Nb2ZrSnO8 (I-42m)

Nb2ZrSnO8 was modelled from HfZrO4 (P-4m2; itself made from ZrO2 by substitution) by replacing Hf by Nb, then replacing 50% of the Zr by Sn in an ordered pattern.

We optimised the atoms and lattice with plane-wave PBEsol in VASP, keeping the symmetry. For comparison we relaxed it with the machine-learned potential MACE-MPA-0.

Computing times, on virtual CPUs of a shared server
Method | k-points | One run
PBEsol (VASP) | 6×6×6 | 3 min on 1 CPU
MACE-MPA-0 | n/a | under 1 s on 1 CPU
One run is the wall time to compute the 12-atom cell from scratch, at fixed geometry with those k-points, plus any analysis of its bands, orbitals and charges, which differs between methods.

A machine-learned potential finds that this structure, once disturbed, distorts and gains at least 29 meV per atom. The density of states is a broadened average over interpolated bands, and can be 20% or more from the value at the Fermi level itself.

Method | Formation energy (eV/atom) | Volume per atom (Å³) | Density of states within 0.4 eV of E_F (states/eV per atom)
PBEsol | −2.550 | 10.78 | 0.41
MACE-MPA-0 | −2.544 | 11.46 | n/a

It has no band gap in PBEsol, and the states at the Fermi level are mainly Nb d.

At 0 K, MACE-MPA-0 finds it unstable, with imaginary vibration at the zone centre (down to 63i cm⁻¹).

data_Nb2ZrSnO8
_symmetry_space_group_name_H-M 'I-42m'
_symmetry_Int_Tables_number 121
_cell_length_a 5.023
_cell_length_b 5.023
_cell_length_c 10.257
_cell_angle_alpha 90
_cell_angle_beta 90
_cell_angle_gamma 90
loop_
_atom_site_label
_atom_site_fract_x
_atom_site_fract_y
_atom_site_fract_z
O1 0.248 0.248 0.1503
O2 0.2425 0.2425 0.3885
Sn1 0 0 0
Zr1 0 0 0.5
Nb1 0 0.5 0.25